Crystal record: Zr5C2N3 (P-6m2)

Zr5C2N3 was derived from Nb5C2N3 (P-6m2; itself made from NbN by substitution) by replacing Nb by Zr.

How was it computed?
Our DFT code relaxed the cell in r2SCAN, with our DFT code's soft PAW datasets, plane waves to 500 eV, Gaussian smearing of 0.1 eV. A copy was also relaxed with the hybrid HSE06 (our DFT code).

Computing times, on virtual CPUs of a shared AMD EPYC server
Method | k-points | One run
r2SCAN (our DFT code) | 13×13×2 | 58 s on 1 CPU
LAK (VASP) | 13×13×2 | not given
OFR2 (VASP) | 13×13×2 | not given
HSE06 (our DFT code) | 12×12×2 | 64 s on 4 CPUs
HISS (our DFT code) | 12×12×2 | 62 s on 4 CPUs
One run is the wall time to compute the 10-atom cell from scratch, at fixed geometry with those k-points, plus any analysis of its bands, orbitals and charges, which differs between methods.

The formation energy's elemental references include diamond-cubic C. The resistivity is only the part that phonons cause in a perfect, ordered crystal, by the Boltzmann equation with harmonic phonons and no thermal expansion. In tests, half of 74 compounds measured 1.1 to 2 times r2SCAN's value, or 1.2 to 2.1 times PBEsol's, in part from their defects. A quarter measured more, carbides often several times as much, and a few about a third less than was computed. With a mean free path under about 3 nm a real metal's resistivity begins to saturate. That is left out, and may be why PBEsol puts titanium's and vanadium's about 25% high. Vanadium's is 60% high in r2SCAN, which makes its coupling too strong. The mean over directions is the inverse of the mean conductivity, and is near a polycrystal's value. HSE06 tends to make a metal's bands too wide and its moments too large, so a GGA is often nearer to measurement.

Where are the atoms?
The crystal is hexagonal (P-6m2). Its primitive cell in POSCAR format:
Zr5C2N3
1.0
3.1902 0 0
-1.5951 2.7628 0
0 0 14.5412
C N Zr
2 3 5
Direct
0 0 0.2011
0 0 0.7989
0 0 0
0 0 0.4036
0 0 0.5964
0.3333 0.6667 0.1005
0.3333 0.6667 0.2987
0.3333 0.6667 0.5
0.3333 0.6667 0.7013
0.3333 0.6667 0.8995

What is known of its stability?
At 0 K, r2SCAN finds no imaginary vibration in a supercell of 500 atoms.

What does the calculation predict?
Property | Method and value
Formation energy (eV/atom) | r2SCAN gives −1.066, HSE06 gives −0.963
Volume per atom (Å³) | r2SCAN gives 12.82, HSE06 gives 12.65
Resistivity from phonons at 300 K (mean over directions), in μΩ cm | r2SCAN gives 61.2

It has no band gap in r2SCAN, and the states at the Fermi level are mainly Zr d. It has none in HSE06 or HISS either.